Relaxed structures: PtTe2

One point defect at a time was put into PtTe2: Te vacancy; Pt vacancy; Te-on-Pt antisite. The perfect cell has 27 atoms. Its lattice was held, and the atoms relaxed.

A neutral Te vacancy in PtTe2 (P-3m1), 27-atom cell, relaxed in PBE (VASP):
{"group": "R3m", "cell": {"a": 12.258, "c": 16.111}, "sites": [["Pt", "9b", 0.22, 0.4399, 0.4417], ["Pt", "9b", 0.2211, 0.4422, 0.7795], ["Pt", "9b", 0.222, 0.111, 0.4429], ["Te", "3a", 0, 0, 0.2006], ["Te", "3a", 0, 0, 0.5281], ["Te", "9b", 0.108, 0.216, 0.3557], ["Te", "9b", 0.108, 0.2161, 0.6986], ["Te", "9b", 0.11, 0.2201, 0.0285], ["Te", "18c", 0.0032, 0.3346, 0.5273]]}

A neutral Pt vacancy in PtTe2 (P-3m1), 27-atom cell, relaxed in PBE (VASP):
{"group": "R-3m", "cell": {"a": 12.258, "c": 16.111}, "sites": [["Pt", "6c", 0, 0, 0.3348], ["Pt", "18f", 0, 0.3335, 0], ["Te", "18h", 0.1074, 0.5537, 0.7519], ["Te", "18h", 0.1084, 0.5542, 0.0869], ["Te", "18h", 0.1105, 0.221, 0.7495]]}

A neutral Te-on-Pt antisite in PtTe2 (P-3m1), 27-atom cell, relaxed in PBE (VASP):
{"group": "R-3m", "cell": {"a": 12.258, "c": 16.111}, "sites": [["Pt", "6c", 0, 0, 0.329], ["Pt", "18f", 0, 0.3351, 0], ["Te", "3a", 0, 0, 0], ["Te", "18h", 0.0898, 0.5449, 0.7604], ["Te", "18h", 0.1097, 0.2195, 0.4165], ["Te", "18h", 0.1106, 0.5553, 0.42]]}
